SrTe3 (P4/mbm)

This crystal was modelled from SrS3 (P-421m) by replacing S by Te.

How was it computed?
The geometry is from HSE06 (VASP, 450 eV cutoff) under symmetry constraints. Single-point runs followed with G0W0@HSE06 (VASP).

Computing times, on virtual CPUs of a shared Intel Xeon server
Method | k-points | One run
HSE06 (VASP) | 2×2×4 | not given
r2SCAN (VASP) | 3×3×6 | not given
GLLB-SC (GPAW) | 3×3×6 | 47 s on 2 CPUs
TASK (GPAW) | 3×3×6 | 2 min on 2 CPUs
DD-r2SCANH (VASP) | 2×2×3 | not given
G0W0@HSE06 (VASP) | 2×2×3 | not given
evGW0@r2SCAN (VASP) | 2×2×3 | not given
One run is the wall time to compute the 8-atom cell from scratch, at fixed geometry with those k-points, plus any analysis of its bands, orbitals and charges, which differs between methods. One run of DD-r2SCANH (VASP) leaves out the run for its permittivity. Semilocal runs correct the energies, forces and stresses of HSE06 (VASP) for a coarse k-mesh, and a single run's time leaves them out.

An atom moved by 0.8 Å as the cell relaxed, so its bonds may not be those that it was built with. The G0W0@HSE06 k-mesh misses a band edge, which was reached by a step of 0.45 eV along the r2SCAN bands. Spin-orbit coupling is left out of the properties listed below, though the crystal holds Te. The HSE06 k-mesh is coarse, which can put its gap about 0.05 eV off. A review of the runs doubts the band gap, volume per atom and formation energy from HSE06 (VASP), r2SCAN (VASP), GLLB-SC (GPAW), TASK (GPAW), DD-r2SCANH (VASP), G0W0@HSE06 (VASP) and evGW0@r2SCAN (VASP), as the cell's symmetry or starting geometry may have kept it from a lower structure.

Where are the atoms?
The crystal is tetragonal (P4/mbm). Its primitive cell in JSON:
{"lattice_angstrom": [[7.9182, 0.0, 0.0], [0.0, 7.9182, 0.0], [0.0, 0.0, 4.1415]], "species": ["Te", "Te", "Te", "Te", "Te", "Te", "Sr", "Sr"], "fractional": [[0.5, 0.0, 0.0], [0.0, 0.5, 0.0], [0.3054, 0.1946, 0.5], [0.1946, 0.6946, 0.5], [0.6946, 0.8054, 0.5], [0.8054, 0.3054, 0.5], [0.0, 0.0, 0.0], [0.5, 0.5, 0.0]]}

What does the calculation predict?
Property | HSE06 | G0W0@HSE06
Band gap (eV) | 1.20 | 1.49
Formation energy (eV/atom) | −0.873 | n/a
Volume per atom (Å³) | 32.46 | n/a

In HSE06 the gap is indirect; the valence edge is mainly Te p. The self-consistent evGW0@r2SCAN in the program VASP gives a band gap of 1.43 eV. PBEsol in the program Quantum ESPRESSO disagrees on the band gap, giving 0.52 eV. WC in the program GPAW disagrees on the band gap, giving 0.54 eV.

What is known of its stability?
At 0 K, PBEsol in the program Quantum ESPRESSO finds no imaginary vibration at the zone centre, though r2SCAN in the program VASP finds it unstable, with imaginary vibration at the zone centre (down to 49i cm⁻¹).